Crystal record: La2Hg6SiGe (Amm2)

This crystal was modelled from LaZn3Si (I4mm) by replacing 50% of the Si by Ge in an ordered pattern, then replacing Zn by Hg.

The DFT code relaxed the cell in r2SCAN, with the DFT code's soft PAW datasets, plane waves to 500 eV, Gaussian smearing of 0.1 eV. A copy was also relaxed with the hybrid HSE06, PBEsol and the machine-learned potential PET-OMat-S.

Computing times, on virtual CPUs of a shared AMD EPYC server
Method | k-points | One run
r2SCAN | 7×6×7 | 2.9 min on 1 CPU
PBEsol | 7×6×7 | 2 min on 1 CPU
r2SCAN+SOC | 7×6×7 | 2.1 min on 4 CPUs
HISS | 7×6×7 | 72 s on 16 CPUs
HSE06 | 7×6×7 | 63 s on 16 CPUs
PET-OMat-S | n/a | under 1 s on 1 CPU
One run is the wall time to compute the 10-atom cell from scratch, at fixed geometry with those k-points, plus any analysis of its bands, orbitals and charges, which differs between methods.

A machine-learned potential finds that this structure, once disturbed, distorts and gains at least 8 meV per atom. HSE06 tends to make a metal's bands too wide and its moments too large, so a GGA is often nearer to measurement. The density of states is a broadened average over interpolated bands, and can be 20% or more from the value at the Fermi level itself.

The crystal is orthorhombic (Amm2). Its primitive cell in JSON:
{"lattice_angstrom": [[4.5326, 4.5326, 0.0], [-4.5318, 4.5318, 0.0], [-2.2663, -2.2663, 5.8774]], "species": ["Ge", "Si", "Hg", "Hg", "Hg", "Hg", "Hg", "Hg", "La", "La"], "fractional": [[0.6014, 0.0, 0.2028], [0.102, 0.5, 0.204], [0.8907, 0.5, 0.7814], [0.384, 0.0, 0.768], [0.4887, 0.2554, 0.48], [0.9913, 0.7446, 0.48], [0.9913, 0.2554, 0.48], [0.4887, 0.7446, 0.48], [0.007, 0.0, 0.014], [0.5051, 0.5, 0.0102]]}

Formation energy (eV/atom): r2SCAN gives −0.324, HSE06 gives −0.361, PBEsol gives −0.371, PET-OMat-S gives −0.260
Volume per atom (Å³): r2SCAN gives 24.15, HSE06 gives 23.99, PBEsol gives 23.26, PET-OMat-S gives 24.92
Density of states at E_F (states/eV per atom): r2SCAN gives 0.30, HSE06 gives 0.23, PBEsol gives 0.31

It has no band gap in r2SCAN. It has none in HISS or HSE06 either.

At 0 K, PET-OMat-S finds a vibration that is very soft or unstable.